Crystal record: Ag3Zn3Ga2 (Amm2)

Ag3Zn3Ga2 was modelled from Cd3Zn3Ga2 (Amm2; itself made from Cd3Ga by substitution) by replacing Cd by Ag.

Method
Structure relaxed by PBEsol in the program VASP. Relaxed separately: the machine-learned potential MACE-MPA-0.

Computing times, on virtual CPUs of a shared server
Method | k-points | One run
PBEsol (VASP) | 7×7×7 | 2.4 min on 1 CPU
MACE-MPA-0 | n/a | under 1 s on 1 CPU
One run is the wall time to compute the 8-atom cell from scratch, at fixed geometry with those k-points, plus any analysis of its bands, orbitals and charges, which differs between methods.

The density of states is a broadened average over interpolated bands, and can be 20% or more from the value at the Fermi level itself. In a related crystal, the density of states at E_F still moved on a denser k-mesh.

Properties
Formation energy (eV/atom): PBEsol gives −0.027, MACE-MPA-0 gives −0.019
Volume per atom (Å³): PBEsol gives 15.53, MACE-MPA-0 gives 16.61
Bulk modulus (GPa): MACE-MPA-0 gives 68
Density of states at E_F (states/eV per atom): PBEsol gives 0.26

It has no band gap in PBEsol.

Stability
At 0 K, MACE-MPA-0 finds no imaginary vibration in a supercell of 64 atoms.

Structure
The crystal is orthorhombic (Amm2). Its primitive cell in fractional coordinates:
a, b, c = 4.616, 5.535, 5.535 Å; α, β, γ = 61.49°, 90°, 90°
Zn 0.5 0.1661 0.1661
Zn 0 0.8391 0.3245
Zn 0 0.3245 0.8391
Ga 0 0.3316 0.3316
Ga 0.5 0.6691 0.6691
Ag 0.5 0.1741 0.6692
Ag 0.5 0.6692 0.1741
Ag 0 0.8263 0.8263